Relaxed structures: ZnGeN2

In ZnGeN2, every N atom was replaced by P or As. Each began in the structure of ZnGeN2, and the atoms and the lattice relaxed within its symmetry.

ZnGeN2 (Pna21), relaxed in AM05 (VASP):
{"group": "Pna2_1", "cell": {"a": 5.445, "b": 6.412, "c": 5.185}, "sites": [["Ge", "4a", 0.077, 0.6254, 0.9999], ["N", "4a", 0.0666, 0.6107, 0.3591], ["N", "4a", 0.0974, 0.1397, 0.3914], ["Zn", "4a", 0.0841, 0.1246, 0.9995]]}

ZnGeP2 (Pna21), relaxed in r2SCAN (our DFT code):
{"group": "Pna2_1", "cell": {"a": 6.588, "b": 7.67, "c": 6.305}, "sites": [["Ge", "4a", 0.0777, 0.6263, 0], ["P", "4a", 0.077, 0.6239, 0.3719], ["P", "4a", 0.0887, 0.1256, 0.3767], ["Zn", "4a", 0.0876, 0.1243, 0.0014]]}

ZnGeP2 (Pna21), relaxed in PBEsol (our DFT code):
{"group": "Pna2_1", "cell": {"a": 6.569, "b": 7.637, "c": 6.28}, "sites": [["Ge", "4a", 0.078, 0.6265, 0.9998], ["P", "4a", 0.0779, 0.6253, 0.3732], ["P", "4a", 0.0878, 0.1242, 0.3755], ["Zn", "4a", 0.0878, 0.1242, 0.0014]]}

ZnGeAs2 (Pna21), relaxed in r2SCAN (our DFT code):
{"group": "Pna2_1", "cell": {"a": 6.874, "b": 7.986, "c": 6.57}, "sites": [["As", "4a", 0.0775, 0.6255, 0.3734], ["As", "4a", 0.0878, 0.1237, 0.3754], ["Ge", "4a", 0.0778, 0.6266, 0.9999], ["Zn", "4a", 0.0889, 0.1242, 0.0012]]}

ZnGeAs2 (Pna21), relaxed in PBEsol (our DFT code):
{"group": "Pna2_1", "cell": {"a": 6.86, "b": 7.959, "c": 6.55}, "sites": [["As", "4a", 0.0781, 0.6268, 0.3746], ["As", "4a", 0.0869, 0.1223, 0.3744], ["Ge", "4a", 0.0781, 0.6267, 0.9998], ["Zn", "4a", 0.0893, 0.1241, 0.0013]]}

ZnGeAs2 (Pna21), relaxed in AM05 (VASP):
{"group": "Pna2_1", "cell": {"a": 6.877, "b": 7.982, "c": 6.563}, "sites": [["As", "4a", 0.0779, 0.6264, 0.3744], ["As", "4a", 0.0872, 0.1227, 0.3748], ["Ge", "4a", 0.078, 0.6267, 0.9997], ["Zn", "4a", 0.0893, 0.1242, 0.0011]]}
